Computed properties of TiVGaAl (Pmmm)

This crystal was modelled from TiNbGaAl (Pmmm) by replacing Nb by V.

The geometry is from r2SCAN (our DFT code, 500 eV cutoff) under symmetry constraints. Single-point runs followed with RPA@r2SCAN (VASP). Values from the hybrid HSE06 (our DFT code) and PBEsol (our DFT code) follow a separate relaxation.

Computing times, on virtual CPUs of a shared AMD EPYC server
Method | k-points | One run
r2SCAN (our DFT code) | 10×10×10 | 48 s on 1 CPU
PBEsol (our DFT code) | 10×10×10 | 27 s on 1 CPU
TPSS (VASP) | 10×10×10 | not given
rMS-RPBEl (VASP) | 10×10×10 | not given
HSE06 (our DFT code) | 8×8×8 | 58 s on 2 CPUs
HISS (our DFT code) | 8×8×8 | 63 s on 2 CPUs
RPA@r2SCAN (VASP) | n/a | not given
One run is the wall time to compute the 4-atom cell from scratch, at fixed geometry with those k-points, plus any analysis of its bands, orbitals and charges, which differs between methods. The RPA's time for a cell covers about twenty starts of its program, on the primitive cell and several k-meshes, which count as one run.

The RPA's numerical error is about 5 meV per atom in a crystal with a clear gap and 15 in one without, or at times three times that, so it doesn't resolve smaller differences. The Fermi velocity is from interpolated bands, which at times puts it 10 to 20% too low. HSE06 tends to make a metal's bands too wide and its moments too large, so a GGA is often nearer to measurement. The density of states is a broadened average over interpolated bands, and can be 20% or more from the value at the Fermi level itself.

The crystal is orthorhombic (Pmmm). Its primitive cell in POSCAR format:
TiVGaAl
1.0
0 0 3.7812
-3.8593 0 0
0 -4.0409 0
Al Ti Ga V
1 1 1 1
Direct
0 0.5 0.5
0 0 0
0.5 0 0.5
0.5 0.5 0

At 0 K, r2SCAN finds no imaginary vibration at the zone centre.

Property | r2SCAN | HSE06 | PBEsol | RPA@r2SCAN
Formation energy (eV/atom) | −0.390 | −0.428 | −0.351 | −0.362
Volume per atom (Å³) | 14.74 | 14.74 | 14.47 | n/a
Bulk modulus (GPa) | n/a | 140 | 141 | n/a
Density of states at E_F (states/eV per atom) | 0.61 | 0.42 | 0.68 | n/a
Shear modulus (GPa) | n/a | 77 | 68 | n/a
Debye temperature from elasticity (K) | n/a | 506 | 475 | n/a
Highest phonon at Γ (cm⁻¹) | 347 | 345 | 343 | n/a
Mean Fermi velocity (10⁵ m/s) | 4.3 | 5.4 | 4.0 | n/a

It has no band gap in r2SCAN, and the states at the Fermi level are mainly V d and Ti d. It has none in HSE06 or HISS either.